Relaxed structures: TiS3

Shear strain was applied to TiS3 between [010] and [001]. The strain is the decrease of the right angle between them, in hundredths of a radian. Only the atoms relaxed in the strained cells.

TiS3 (P21/m), relaxed in HSE06+D3 (VASP):
{"group": "P2_1/m", "cell": {"a": 4.945, "b": 3.378, "c": 8.902, "beta": 96.92}, "sites": [["S", "2e", 0.0238, 0.75, 0.8169], ["S", "2e", 0.2609, 0.25, 0.5489], ["S", "2e", 0.3828, 0.25, 0.1809], ["Ti", "2e", 0.2176, 0.75, 0.3498]]}

TiS3 (P21/m), relaxed in rev-vdW-DF2 (VASP):
{"group": "P2_1/m", "cell": {"a": 4.965, "b": 3.396, "c": 8.77, "beta": 97.18}, "sites": [["S", "2e", 0.0311, 0.75, 0.8236], ["S", "2e", 0.2617, 0.25, 0.5509], ["S", "2e", 0.3814, 0.25, 0.1718], ["Ti", "2e", 0.2163, 0.75, 0.3462]]}

TiS3 (P21/m), relaxed in SCAN+rVV10 (VASP):
{"group": "P2_1/m", "cell": {"a": 4.988, "b": 3.403, "c": 8.775, "beta": 97.13}, "sites": [["S", "2e", 0.0259, 0.75, 0.8231], ["S", "2e", 0.2615, 0.25, 0.5501], ["S", "2e", 0.3803, 0.25, 0.1731], ["Ti", "2e", 0.2172, 0.75, 0.3467]]}

TiS3 (P21/m), relaxed in LDA (SIESTA):
{"group": "P2_1/m", "cell": {"a": 4.855, "b": 3.349, "c": 8.539, "beta": 97.64}, "sites": [["S", "2e", 0.0448, 0.75, 0.8276], ["S", "2e", 0.2629, 0.25, 0.5526], ["S", "2e", 0.3796, 0.25, 0.1644], ["Ti", "2e", 0.2133, 0.75, 0.3427]]}

TiS3 (P21/m), +1.5% shear strain between [010] and [001], relaxed in HSE06+D3 (VASP):
{"group": "P-1", "cell": {"a": 3.378, "b": 4.945, "c": 8.902, "alpha": 83.22, "beta": 89.14, "gamma": 89.89}, "sites": [["S", "2i", 0.2478, 0.7394, 0.5489], ["S", "2i", 0.2601, 0.0222, 0.1832], ["S", "2i", 0.2621, 0.6156, 0.1811], ["Ti", "2i", 0.2449, 0.2183, 0.6501]]}

TiS3 (P21/m), +1.5% shear strain between [010] and [001], relaxed in rev-vdW-DF2 (VASP):
{"group": "P-1", "cell": {"a": 3.396, "b": 4.965, "c": 8.771, "alpha": 82.82, "beta": 89.14, "gamma": 89.89}, "sites": [["S", "2i", 0.2477, 0.7382, 0.5509], ["S", "2i", 0.2586, 0.0311, 0.1764], ["S", "2i", 0.2614, 0.6186, 0.1718], ["Ti", "2i", 0.2458, 0.2163, 0.6538]]}

TiS3 (P21/m), +1.5% shear strain between [010] and [001], relaxed in r2SCAN+D3(BJ) (VASP):
{"group": "P-1", "cell": {"a": 3.4, "b": 4.974, "c": 8.767, "alpha": 82.65, "beta": 89.14, "gamma": 89.89}, "sites": [["S", "2i", 0.2476, 0.7382, 0.5503], ["S", "2i", 0.2582, 0.0289, 0.1768], ["S", "2i", 0.2615, 0.6228, 0.1727], ["Ti", "2i", 0.2458, 0.2158, 0.653]]}

TiS3 (P21/m), +1.5% shear strain between [010] and [001], relaxed in SCAN+rVV10 (VASP):
{"group": "P-1", "cell": {"a": 3.403, "b": 4.989, "c": 8.779, "alpha": 82.91, "beta": 89.14, "gamma": 89.89}, "sites": [["S", "2i", 0.2479, 0.7384, 0.5502], ["S", "2i", 0.2625, 0.0255, 0.178], ["S", "2i", 0.2651, 0.6196, 0.1732], ["Ti", "2i", 0.2414, 0.2184, 0.6528]]}

TiS3 (P21/m), +1.5% shear strain between [010] and [001], relaxed in LDA (SIESTA):
{"group": "P-1", "cell": {"a": 3.349, "b": 4.854, "c": 8.54, "alpha": 82.31, "beta": 89.14, "gamma": 89.89}, "sites": [["S", "2i", 0.2457, 0.7369, 0.5526], ["S", "2i", 0.2571, 0.0454, 0.1726], ["S", "2i", 0.2614, 0.6211, 0.1644], ["Ti", "2i", 0.2457, 0.213, 0.6573]]}

TiS3 (P21/m), +3% shear strain between [010] and [001], relaxed in HSE06+D3 (VASP):
{"group": "P-1", "cell": {"a": 3.378, "b": 4.945, "c": 8.903, "alpha": 83.21, "beta": 88.28, "gamma": 89.79}, "sites": [["S", "2i", 0.2457, 0.7393, 0.549], ["S", "2i", 0.2702, 0.0222, 0.1833], ["S", "2i", 0.2743, 0.6156, 0.1811], ["Ti", "2i", 0.2398, 0.2184, 0.6501]]}

TiS3 (P21/m), +3% shear strain between [010] and [001], relaxed in rev-vdW-DF2 (VASP):
{"group": "P-1", "cell": {"a": 3.396, "b": 4.965, "c": 8.771, "alpha": 82.82, "beta": 88.28, "gamma": 89.79}, "sites": [["S", "2i", 0.2452, 0.7382, 0.551], ["S", "2i", 0.2671, 0.031, 0.1766], ["S", "2i", 0.2729, 0.6186, 0.1719], ["Ti", "2i", 0.2414, 0.2164, 0.6537]]}

TiS3 (P21/m), +3% shear strain between [010] and [001], relaxed in r2SCAN+D3(BJ) (VASP):
{"group": "P-1", "cell": {"a": 3.4, "b": 4.974, "c": 8.768, "alpha": 82.65, "beta": 88.28, "gamma": 89.78}, "sites": [["S", "2i", 0.2453, 0.7382, 0.5503], ["S", "2i", 0.2671, 0.0287, 0.177], ["S", "2i", 0.2727, 0.6225, 0.1729], ["Ti", "2i", 0.2413, 0.216, 0.6529]]}

TiS3 (P21/m), +3% shear strain between [010] and [001], relaxed in SCAN+rVV10 (VASP):
{"group": "P-1", "cell": {"a": 3.404, "b": 4.989, "c": 8.78, "alpha": 82.91, "beta": 88.28, "gamma": 89.79}, "sites": [["S", "2i", 0.2434, 0.7382, 0.55], ["S", "2i", 0.2655, 0.026, 0.1784], ["S", "2i", 0.268, 0.6201, 0.1728], ["Ti", "2i", 0.2418, 0.2185, 0.653]]}

TiS3 (P21/m), +3% shear strain between [010] and [001], relaxed in LDA (SIESTA):
{"group": "P-1", "cell": {"a": 3.349, "b": 4.854, "c": 8.541, "alpha": 82.31, "beta": 88.28, "gamma": 89.78}, "sites": [["S", "2i", 0.2451, 0.7369, 0.5526], ["S", "2i", 0.2652, 0.0452, 0.1727], ["S", "2i", 0.2735, 0.6208, 0.1647], ["Ti", "2i", 0.242, 0.2132, 0.6572]]}

TiS3 (P21/m), +4.5% shear strain between [010] and [001], relaxed in HSE06+D3 (VASP):
{"group": "P-1", "cell": {"a": 3.379, "b": 4.945, "c": 8.904, "alpha": 83.21, "beta": 87.42, "gamma": 89.68}, "sites": [["S", "2i", 0.2436, 0.7393, 0.549], ["S", "2i", 0.2805, 0.0222, 0.1835], ["S", "2i", 0.2865, 0.6157, 0.1811], ["Ti", "2i", 0.2346, 0.2184, 0.65]]}

TiS3 (P21/m), +4.5% shear strain between [010] and [001], relaxed in rev-vdW-DF2 (VASP):
{"group": "P-1", "cell": {"a": 3.397, "b": 4.965, "c": 8.773, "alpha": 82.82, "beta": 87.42, "gamma": 89.68}, "sites": [["S", "2i", 0.2429, 0.7382, 0.5511], ["S", "2i", 0.2759, 0.031, 0.1768], ["S", "2i", 0.2848, 0.6185, 0.1721], ["Ti", "2i", 0.2368, 0.2164, 0.6536]]}

TiS3 (P21/m), +4.5% shear strain between [010] and [001], relaxed in r2SCAN+D3(BJ) (VASP):
{"group": "P-1", "cell": {"a": 3.401, "b": 4.974, "c": 8.769, "alpha": 82.65, "beta": 87.42, "gamma": 89.67}, "sites": [["S", "2i", 0.2431, 0.7381, 0.5504], ["S", "2i", 0.2759, 0.0287, 0.1772], ["S", "2i", 0.2844, 0.6225, 0.1731], ["Ti", "2i", 0.2367, 0.216, 0.6528]]}

TiS3 (P21/m), +4.5% shear strain between [010] and [001], relaxed in SCAN+rVV10 (VASP):
{"group": "P-1", "cell": {"a": 3.404, "b": 4.989, "c": 8.781, "alpha": 82.91, "beta": 87.42, "gamma": 89.68}, "sites": [["S", "2i", 0.241, 0.7382, 0.5502], ["S", "2i", 0.2649, 0.0255, 0.1775], ["S", "2i", 0.2899, 0.6195, 0.1737], ["Ti", "2i", 0.2395, 0.2181, 0.6528]]}

TiS3 (P21/m), +4.5% shear strain between [010] and [001], relaxed in LDA (SIESTA):
{"group": "P-1", "cell": {"a": 3.349, "b": 4.854, "c": 8.542, "alpha": 82.3, "beta": 87.42, "gamma": 89.67}, "sites": [["S", "2i", 0.2422, 0.7368, 0.5528], ["S", "2i", 0.2734, 0.0452, 0.173], ["S", "2i", 0.285, 0.6207, 0.1652], ["Ti", "2i", 0.2377, 0.2131, 0.657]]}
